Relaxed structures: BaLaO

In BaLaO, one O atom in 8 was replaced by C, S or Se. All runs used one cell of 24 atoms, in which the atoms and the lattice relaxed.

BaLaO (P4/nmm), relaxed in r2SCAN+rVV10:
{"group": "P4/nmm", "origin": 2, "cell": {"a": 4.184, "c": 13.573}, "sites": [["Ba", "2c", 0.25, 0.25, 0.3602], ["La", "2c", 0.25, 0.25, 0.916], ["O", "2a", 0.25, 0.75, 0]]}

BaLaO (P4/nmm), relaxed in HSE06:
{"group": "P4/nmm", "origin": 2, "cell": {"a": 4.213, "c": 13.631}, "sites": [["Ba", "2c", 0.25, 0.25, 0.3582], ["La", "2c", 0.25, 0.25, 0.9179], ["O", "2a", 0.25, 0.75, 0]]}

C substituting for O in BaLaO (P4/nmm), 1 in 8, relaxed in r2SCAN:
{"group": "I-4m2", "cell": {"a": 8.51, "c": 27.425}, "sites": [["Ba", "8i", 0, 0.2479, 0.3186], ["Ba", "8i", 0, 0.2519, 0.819], ["C", "2a", 0, 0, 0], ["La", "8i", 0, 0.248, 0.0395], ["La", "8i", 0, 0.2486, 0.5406], ["O", "2b", 0, 0, 0.5], ["O", "4f", 0, 0.5, 0.5056], ["O", "8g", 0.2434, 0.2434, 0.5]]}

C substituting for O in BaLaO (P4/nmm), 1 in 8, relaxed in PBEsol (doubtful: it relaxed to a cell whose proportions differ from the given one's by over 8%):
{"group": "I-4m2", "cell": {"a": 8.449, "c": 24.803}, "sites": [["Ba", "8i", 0, 0.2481, 0.3148], ["Ba", "8i", 0, 0.2514, 0.8155], ["C", "2a", 0, 0, 0], ["La", "8i", 0, 0.2484, 0.5439], ["La", "8i", 0, 0.2491, 0.0433], ["O", "2b", 0, 0, 0.5], ["O", "4f", 0, 0.5, 0.5061], ["O", "8g", 0.2446, 0.2446, 0.5]]}

C substituting for O in BaLaO (P4/nmm), 1 in 8, relaxed in r2SCAN+rVV10:
{"group": "I-4m2", "cell": {"a": 8.467, "c": 27.104}, "sites": [["Ba", "8i", 0, 0.2479, 0.3184], ["Ba", "8i", 0, 0.2519, 0.8189], ["C", "2a", 0, 0, 0], ["La", "8i", 0, 0.2483, 0.5414], ["La", "8i", 0, 0.2487, 0.0402], ["O", "2b", 0, 0, 0.5], ["O", "4f", 0, 0.5, 0.5058], ["O", "8g", 0.2434, 0.2434, 0.5]]}

C substituting for O in BaLaO (P4/nmm), 1 in 8, relaxed in HSE06:
{"group": "I-4m2", "cell": {"a": 8.525, "c": 27.405}, "sites": [["Ba", "8i", 0, 0.2472, 0.3189], ["Ba", "8i", 0, 0.2522, 0.8197], ["C", "2a", 0, 0, 0], ["La", "8i", 0, 0.2473, 0.039], ["La", "8i", 0, 0.2489, 0.5399], ["O", "2b", 0, 0, 0.5], ["O", "4f", 0, 0.5, 0.5055], ["O", "8g", 0.2434, 0.2434, 0.5]]}

S substituting for O in BaLaO (P4/nmm), 1 in 8, relaxed in r2SCAN:
{"group": "I-4m2", "cell": {"a": 8.63, "c": 27.027}, "sites": [["Ba", "8i", 0, 0.2491, 0.3195], ["Ba", "8i", 0, 0.2513, 0.8202], ["La", "8i", 0, 0.2426, 0.5412], ["La", "8i", 0, 0.2781, 0.0434], ["O", "2b", 0, 0, 0.5], ["O", "4f", 0, 0.5, 0.5052], ["O", "8g", 0.2446, 0.2446, 0.5], ["S", "2a", 0, 0, 0]]}

S substituting for O in BaLaO (P4/nmm), 1 in 8, relaxed in PBEsol (doubtful: it relaxed to a cell whose proportions differ from the given one's by over 8%):
{"group": "I-4m2", "cell": {"a": 8.598, "c": 24.141}, "sites": [["Ba", "8i", 0, 0.247, 0.3146], ["Ba", "8i", 0, 0.2506, 0.8161], ["La", "8i", 0, 0.2424, 0.5445], ["La", "8i", 0, 0.2789, 0.0471], ["O", "2b", 0, 0, 0.5], ["O", "4f", 0, 0.5, 0.5078], ["O", "8g", 0.246, 0.246, 0.5], ["S", "2a", 0, 0, 0]]}

S substituting for O in BaLaO (P4/nmm), 1 in 8, relaxed in r2SCAN+rVV10:
{"group": "I-4m2", "cell": {"a": 8.586, "c": 26.687}, "sites": [["Ba", "8i", 0, 0.2486, 0.3188], ["Ba", "8i", 0, 0.2513, 0.8201], ["La", "8i", 0, 0.2427, 0.5419], ["La", "8i", 0, 0.2781, 0.0442], ["O", "2b", 0, 0, 0.5], ["O", "4f", 0, 0.5, 0.5055], ["O", "8g", 0.2449, 0.2449, 0.5], ["S", "2a", 0, 0, 0]]}

S substituting for O in BaLaO (P4/nmm), 1 in 8, relaxed in HSE06:
{"group": "I-4m2", "cell": {"a": 8.633, "c": 27.065}, "sites": [["Ba", "8i", 0, 0.2498, 0.3202], ["Ba", "8i", 0, 0.2513, 0.8208], ["La", "8i", 0, 0.2429, 0.5406], ["La", "8i", 0, 0.2776, 0.0432], ["O", "2b", 0, 0, 0.5], ["O", "4f", 0, 0.5, 0.5043], ["O", "8g", 0.2443, 0.2443, 0.5], ["S", "2a", 0, 0, 0]]}

Se substituting for O in BaLaO (P4/nmm), 1 in 8, relaxed in r2SCAN (doubtful: a reported test of magnetic order or of stability may not show what is said of it):
24
Lattice="0.0171 8.2429 0.1594 -8.3551 -0.0134 0.4972 3.4653 4.3726 13.6851" pbc="T T T"
La 0.268 1.991 1.09
La -3.868 1.941 1.318
La -3.842 6.102 1.373
La -8.069 6.057 1.623
Se -1.563 7.926 2.876
Ba -1.458 4.687 4.949
Ba 0.743 8.593 5.09
Ba -5.655 4.39 5.292
Ba -3.426 8.676 5.389
Ba -0.155 6.376 8.877
Ba -1.449 10.55 9.015
Ba -4.324 6.379 9.112
Ba -5.632 10.5 9.347
La 1.469 4.314 12.45
La 1.533 8.417 12.573
La -2.604 4.315 12.724
La -2.643 8.422 12.853
O 1.604 6.341 13.681
O 1.611 10.474 13.698
O -0.487 8.395 13.877
O -0.492 12.541 13.931
O -2.592 6.33 13.988
O -2.566 10.48 14.048
O -4.661 8.387 14.095

Se substituting for O in BaLaO (P4/nmm), 1 in 8, relaxed in PBEsol (doubtful: a reported test of magnetic order or of stability may not show what is said of it):
24
Lattice="0.0105 8.1568 0.0596 -8.2531 -0.0105 0.3761 3.5812 4.1708 13.0318" pbc="T T T"
La 0.214 2.014 1.027
La 0.23 6.049 1.018
La -3.853 1.962 1.236
La -3.836 6.088 1.24
Se -1.575 7.987 2.624
Ba -1.498 4.439 4.671
Ba 0.827 8.367 4.77
Ba -5.661 4.275 4.976
Ba -3.271 8.459 5.215
Ba 0.022 6.208 8.332
Ba -1.121 10.382 8.45
Ba -4.091 6.008 8.566
Ba -5.283 10.133 8.7
La 1.594 4.134 11.764
La 1.647 8.196 11.842
La -2.424 4.135 12.004
La -2.455 8.197 12.06
O 1.707 10.24 12.936
O 1.701 6.158 12.955
O -0.369 4.132 13.066
O -0.351 8.189 13.125
O -2.417 6.147 13.231
O -4.476 8.183 13.246
O -2.399 10.246 13.23

Se substituting for O in BaLaO (P4/nmm), 1 in 8, relaxed in r2SCAN+rVV10 (doubtful: a reported test of magnetic order or of stability may not show what is said of it):
24
Lattice="0.0188 8.1873 0.1877 -8.2977 -0.0136 0.5037 3.4241 4.3931 13.5736" pbc="T T T"
La 0.271 1.962 1.107
La -3.84 1.911 1.338
La -3.815 6.046 1.403
La -8.005 6.003 1.654
Se -1.558 7.848 2.901
Ba -1.451 4.713 4.927
Ba 0.741 8.592 5.089
Ba -5.622 4.409 5.282
Ba -3.406 8.663 5.396
Ba -0.182 6.378 8.812
Ba -4.324 6.381 9.047
Ba -1.434 10.529 8.963
Ba -5.592 10.475 9.301
La 1.441 4.329 12.332
La 1.504 8.402 12.468
La -2.606 4.331 12.603
La -2.643 8.405 12.748
O 1.579 6.334 13.582
O 1.586 10.444 13.611
O -0.499 8.375 13.782
O -0.504 12.496 13.849
O -2.593 6.322 13.889
O -4.646 8.369 14.005
O -2.566 10.45 13.957

Se substituting for O in BaLaO (P4/nmm), 1 in 8, relaxed in HSE06 (doubtful: a reported test of magnetic order or of stability may not show what is said of it):
24
Lattice="-0.0049 8.2302 -0.0076 -8.4004 0.0017 0.3563 3.7104 4.0778 13.7365" pbc="T T T"
La 0.225 2.063 1.046
La 0.234 6.12 1.028
La -3.924 2.021 1.197
La -3.911 6.167 1.187
Se -1.648 8.12 2.64
Ba -1.537 4.4 4.9
Ba 0.624 8.427 4.926
Ba -5.75 4.302 5.109
Ba -3.582 8.508 5.15
Ba 0.437 6.016 8.765
Ba -1.32 10.176 8.86
Ba -3.764 6.022 8.972
Ba -5.52 10.152 9.081
La 1.717 4.05 12.499
La 1.766 8.154 12.523
La -2.389 4.05 12.707
La -2.439 8.162 12.738
O 1.813 6.11 13.648
O 1.822 10.221 13.611
O -0.3 4.053 13.755
O -0.291 8.162 13.775
O -2.4 6.099 13.901
O -4.485 8.159 13.918
O -2.385 10.231 13.889
